Computed properties of Zn4Te3Se (R-3m)

Zn4Te3Se was modelled from ZnTe (R-3m) by replacing 25% of the Te by Se in an ordered pattern.

How was it computed?
VASP relaxed the cell in HSE06+D3, with PBE PAW potentials (Zn, Se, Te_GW), a 450 eV cutoff, Gaussian smearing of 0.02 eV, 25% exact exchange screened at 0.2 1/Å, and energies, forces and stresses corrected to twice the k-points along each axis by r2SCAN's change. A copy was also relaxed with r2SCAN+D3(BJ) (our DFT code).

Computing times, on virtual CPUs of a shared AMD EPYC server
Method | k-points | One run
HSE06+D3 (VASP) | 2×2×2 | not given
r2SCAN+D3(BJ) (our DFT code) | 3×3×3 | 58 s on 1 CPU
GLLB-SC (GPAW) | 3×3×3 | not given
sX-LDA (VASP) | 2×2×2 | not given
One run is the wall time to compute the 16-atom cell from scratch, at fixed geometry with those k-points, plus any analysis of its bands, orbitals and charges, which differs between methods. Semilocal runs correct the energies, forces and stresses of HSE06+D3 (VASP) for a coarse k-mesh, and a single run's time leaves them out.

Spin-orbit coupling is left out of the properties listed below, though the crystal holds Te. HSE06+D3 (VASP): In tests on layered crystals, this functional mostly had a layer's own lattice within 1%, but put the layers 2 to 3% too far apart. The HSE06+D3 k-mesh is coarse, which can put its gap about 0.05 eV off.

Where are the atoms?
The crystal is trigonal (R-3m). Its primitive cell in POSCAR format:
Zn4Te3Se
1.0
0 -4.8919 -6.9779
-4.2365 2.4459 -6.9779
4.2365 2.4459 -6.9779
Zn Se Te
8 2 6
Direct
0.8814 0.8814 0.8814
0.8842 0.3742 0.3742
0.3742 0.8842 0.3742
0.3742 0.3742 0.8842
0.1158 0.6258 0.6258
0.1186 0.1186 0.1186
0.6258 0.6258 0.1158
0.6258 0.1158 0.6258
0.758 0.758 0.758
0.242 0.242 0.242
0.74 0.2445 0.2445
0.2445 0.74 0.2445
0.2445 0.2445 0.74
0.26 0.7555 0.7555
0.7555 0.7555 0.26
0.7555 0.26 0.7555

What does the calculation predict?
Property | Method and value
Band gap (eV) | HSE06+D3 gives 1.69, r2SCAN+D3(BJ) gives 1.31
Formation energy (eV/atom) | r2SCAN+D3(BJ) gives −0.481
Volume per atom (Å³) | HSE06+D3 gives 27.11, r2SCAN+D3(BJ) gives 26.77

In HSE06+D3 the valence edge is mainly Te p; the conduction edge is mainly Zn s. rVV10 in our DFT code disagrees on the band gap, giving 0.56 eV. Local-orbital LDA in the program CP2K disagrees on the band gap, giving 0.67 eV.

What is known of its stability?
At 0 K, rVV10 in our DFT code finds no imaginary vibration at the zone centre. Its HSE06+D3 energy of mixing from ZnTe and ZnSe in the R-3m structure is +7 meV/atom.